Relaxed structures: Sr2HfZrO6

One point defect at a time was put into Sr2HfZrO6: O interstitial; Li interstitial. The perfect cell has 30 atoms. Its lattice was held, and the atoms relaxed.

A neutral O interstitial in Sr2HfZrO6 (C2/m), 30-atom cell, relaxed in PBEsol (VASP):
31
Lattice="-3.3689 0 4.7208 6.6016 0 4.7209 4.9853 8.6679 0.0001" pbc="T T T"
Sr 1.707 3.131 1.1
O 1.62 0.613 1.265
O 4.333 4.274 1.36
O 4.538 7.169 1.355
Hf 3.333 5.803 2.332
O 2.166 7.215 3.201
O 7.172 7.18 3.217
Sr 0.144 0.086 3.293
O 2.182 4.343 3.307
O 7.237 4.257 3.432
Sr 4.975 2.91 3.519
O 2.469 1.35 3.609
O -0.212 2.691 3.786
O 4.706 5.719 3.88
O 9.716 8.435 3.854
Zr 1.66 2.873 4.704
Zr 6.628 5.811 4.692
O 3.775 8.14 5.23
O 8.579 5.74 5.476
O 3.522 3.117 5.577
Sr 3.302 0.05 5.874
O 5.715 1.373 5.934
Sr 3.25 5.653 5.94
O 1.089 1.431 6.144
O 6.071 4.338 6.119
O 6.188 7.227 6.097
Hf 4.933 2.879 7.044
Hf 5.019 8.628 7.066
O 3.775 1.441 8.037
Sr 6.649 5.795 8.167
Zr 8.221 8.629 9.349

A neutral Li interstitial in Sr2HfZrO6 (C2/m), 30-atom cell, relaxed in PBEsol (VASP):
{"group": "P-1", "cell": {"a": 5.8, "b": 8.116, "c": 9.999, "alpha": 113.92, "beta": 106.83, "gamma": 90.06}, "sites": [["Hf", "1d", 0.5, 0, 0], ["Hf", "2i", 0.1703, 0.6668, 0.3315], ["Li", "1h", 0.5, 0.5, 0.5], ["O", "2i", 0.0007, 0.7004, 0.4986], ["O", "2i", 0.1032, 0.9222, 0.3478], ["O", "2i", 0.1518, 0.4541, 0.8426], ["O", "2i", 0.1569, 0.8896, 0.844], ["O", "2i", 0.2438, 0.411, 0.3191], ["O", "2i", 0.3494, 0.64, 0.1745], ["O", "2i", 0.3514, 0.0339, 0.1726], ["O", "2i", 0.4341, 0.2571, 0.0175], ["O", "2i", 0.4979, 0.7666, 0.4995], ["Sr", "2i", 0.0069, 0.7541, 0.0089], ["Sr", "2i", 0.2945, 0.6, 0.7001], ["Sr", "2i", 0.3354, 0.0794, 0.6593], ["Zr", "1e", 0.5, 0.5, 0], ["Zr", "2i", 0.1701, 0.1642, 0.3314]]}
